Relaxed structures: WMoIrAg

One point defect at a time was put into WMoIrAg: Ag vacancy (next to 4 Ag, 2 Mo and 6 W); W-on-Ag antisite (next to 4 Ag, 6 Mo and 2 W); Mo-on-W antisite (next to 6 Ag, 2 Ir and 4 W). The perfect cell has 32 atoms. Its lattice was held, and the atoms relaxed.

WMoIrAg (Pmm2), relaxed in r2SCAN:
{"group": "Pmm2", "cell": {"a": 2.756, "b": 4.499, "c": 10.012}, "sites": [["Ag", "1c", 0.5, 0, 0.827], ["Ag", "1d", 0.5, 0.5, 0.6725], ["Ir", "1c", 0.5, 0, 0.3311], ["Ir", "1d", 0.5, 0.5, 0.1685], ["Mo", "1a", 0, 0, 0.0901], ["Mo", "1b", 0, 0.5, 0.9374], ["W", "1a", 0, 0, 0.5642], ["W", "1b", 0, 0.5, 0.4093]]}

WMoIrAg (Pmm2), relaxed in PBEsol:
{"group": "Pmm2", "cell": {"a": 2.741, "b": 4.483, "c": 9.918}, "sites": [["Ag", "1c", 0.5, 0, 0.6716], ["Ag", "1d", 0.5, 0.5, 0.8284], ["Ir", "1c", 0.5, 0, 0.1676], ["Ir", "1d", 0.5, 0.5, 0.3314], ["Mo", "1a", 0, 0, 0.9347], ["Mo", "1b", 0, 0.5, 0.09], ["W", "1a", 0, 0, 0.4093], ["W", "1b", 0, 0.5, 0.5669]]}

A neutral Ag vacancy (next to 4 Ag, 2 Mo and 6 W) in WMoIrAg (Pmm2), 32-atom cell, relaxed in r2SCAN:
{"group": "Fmm2", "cell": {"a": 8.998, "b": 11.024, "c": 20.025}, "sites": [["Ag", "4a", 0, 0, 0.7885], ["Ag", "8b", 0.25, 0.25, 0.2115], ["Ag", "8c", 0, 0.2417, 0.2887], ["Ag", "8d", 0.2422, 0, 0.2144], ["Ir", "4a", 0, 0, 0.0402], ["Ir", "4a", 0, 0, 0.5405], ["Ir", "8b", 0.25, 0.25, 0.4592], ["Ir", "8c", 0, 0.2497, 0.041], ["Ir", "8d", 0.2487, 0, 0.9591], ["Mo", "8c", 0, 0.1224, 0.6569], ["Mo", "8c", 0, 0.1239, 0.1561], ["Mo", "16e", 0.2494, 0.1251, 0.58], ["W", "8c", 0, 0.1241, 0.4201], ["W", "8c", 0, 0.1265, 0.919], ["W", "16e", 0.2466, 0.1227, 0.3424]]}

A neutral Ag vacancy (next to 4 Ag, 2 Mo and 6 W) in WMoIrAg (Pmm2), 32-atom cell, relaxed in PBEsol:
{"group": "Fmm2", "cell": {"a": 8.967, "b": 10.963, "c": 19.835}, "sites": [["Ag", "4a", 0, 0, 0.7891], ["Ag", "8b", 0.25, 0.25, 0.2109], ["Ag", "8c", 0, 0.243, 0.2892], ["Ag", "8d", 0.2432, 0, 0.2134], ["Ir", "4a", 0, 0, 0.0408], ["Ir", "4a", 0, 0, 0.5412], ["Ir", "8b", 0.25, 0.25, 0.459], ["Ir", "8c", 0, 0.2497, 0.0415], ["Ir", "8d", 0.2485, 0, 0.959], ["Mo", "8c", 0, 0.1226, 0.6582], ["Mo", "8c", 0, 0.124, 0.1576], ["Mo", "16e", 0.2496, 0.125, 0.5801], ["W", "8c", 0, 0.1239, 0.4201], ["W", "8c", 0, 0.1264, 0.919], ["W", "16e", 0.246, 0.1222, 0.3409]]}

A neutral W-on-Ag antisite (next to 4 Ag, 6 Mo and 2 W) in WMoIrAg (Pmm2), 32-atom cell, relaxed in r2SCAN:
{"group": "Fmm2", "cell": {"a": 8.998, "b": 11.024, "c": 20.025}, "sites": [["Ag", "4a", 0, 0, 0.4622], ["Ag", "8b", 0.25, 0.25, 0.0389], ["Ag", "8c", 0, 0.2463, 0.4607], ["Ag", "8d", 0.2494, 0, 0.0411], ["Ir", "4a", 0, 0, 0.2086], ["Ir", "4a", 0, 0, 0.7089], ["Ir", "8b", 0.25, 0.25, 0.2922], ["Ir", "8c", 0, 0.2492, 0.2093], ["Ir", "8d", 0.2493, 0, 0.2907], ["Mo", "8c", 0, 0.1217, 0.8289], ["Mo", "8c", 0, 0.1217, 0.3294], ["Mo", "16e", 0.246, 0.1149, 0.9094], ["W", "4a", 0, 0, 0.9503], ["W", "8c", 0, 0.1248, 0.0911], ["W", "8c", 0, 0.1249, 0.5927], ["W", "16e", 0.2498, 0.1256, 0.6706]]}

A neutral W-on-Ag antisite (next to 4 Ag, 6 Mo and 2 W) in WMoIrAg (Pmm2), 32-atom cell, relaxed in PBEsol:
{"group": "Fmm2", "cell": {"a": 8.967, "b": 10.963, "c": 19.835}, "sites": [["Ag", "4a", 0, 0, 0.4613], ["Ag", "8b", 0.25, 0.25, 0.0394], ["Ag", "8c", 0, 0.2464, 0.4604], ["Ag", "8d", 0.2494, 0, 0.0413], ["Ir", "4a", 0, 0, 0.2085], ["Ir", "4a", 0, 0, 0.709], ["Ir", "8b", 0.25, 0.25, 0.2922], ["Ir", "8c", 0, 0.2493, 0.2091], ["Ir", "8d", 0.2492, 0, 0.2912], ["Mo", "8c", 0, 0.1225, 0.3298], ["Mo", "8c", 0, 0.1227, 0.8292], ["Mo", "16e", 0.2462, 0.1161, 0.9101], ["W", "4a", 0, 0, 0.9513], ["W", "8c", 0, 0.1245, 0.0898], ["W", "8c", 0, 0.1246, 0.5913], ["W", "16e", 0.2497, 0.1254, 0.6705]]}

A neutral Mo-on-W antisite (next to 6 Ag, 2 Ir and 4 W) in WMoIrAg (Pmm2), 32-atom cell, relaxed in r2SCAN:
{"group": "Fmm2", "cell": {"a": 8.998, "b": 11.024, "c": 20.025}, "sites": [["Ag", "8c", 0, 0.125, 0.3364], ["Ag", "8c", 0, 0.1252, 0.8364], ["Ag", "16e", 0.2499, 0.125, 0.4138], ["Ir", "8c", 0, 0.1249, 0.5844], ["Ir", "8c", 0, 0.1249, 0.0845], ["Ir", "16e", 0.2499, 0.1249, 0.6657], ["Mo", "4a", 0, 0, 0.2051], ["Mo", "4a", 0, 0, 0.7051], ["Mo", "4a", 0, 0, 0.9672], ["Mo", "8b", 0.25, 0.25, 0.2813], ["Mo", "8c", 0, 0.25, 0.2048], ["Mo", "8d", 0.2499, 0, 0.7814], ["W", "4a", 0, 0, 0.4676], ["W", "8b", 0.25, 0.25, 0.0451], ["W", "8c", 0, 0.25, 0.4684], ["W", "8d", 0.2496, 0, 0.0457]]}

A neutral Mo-on-W antisite (next to 6 Ag, 2 Ir and 4 W) in WMoIrAg (Pmm2), 32-atom cell, relaxed in PBEsol:
{"group": "Fmm2", "cell": {"a": 8.967, "b": 10.963, "c": 19.835}, "sites": [["Ag", "8c", 0, 0.125, 0.3357], ["Ag", "8c", 0, 0.1251, 0.8357], ["Ag", "16e", 0.2498, 0.125, 0.4142], ["Ir", "8c", 0, 0.1249, 0.5842], ["Ir", "8c", 0, 0.1249, 0.0843], ["Ir", "16e", 0.2499, 0.125, 0.6662], ["Mo", "4a", 0, 0, 0.2051], ["Mo", "4a", 0, 0, 0.7051], ["Mo", "4a", 0, 0, 0.966], ["Mo", "8b", 0.25, 0.25, 0.2826], ["Mo", "8c", 0, 0.25, 0.7049], ["Mo", "8d", 0.2498, 0, 0.7827], ["W", "4a", 0, 0, 0.4663], ["W", "8b", 0.25, 0.25, 0.0452], ["W", "8c", 0, 0.2497, 0.9669], ["W", "8d", 0.2495, 0, 0.0455]]}
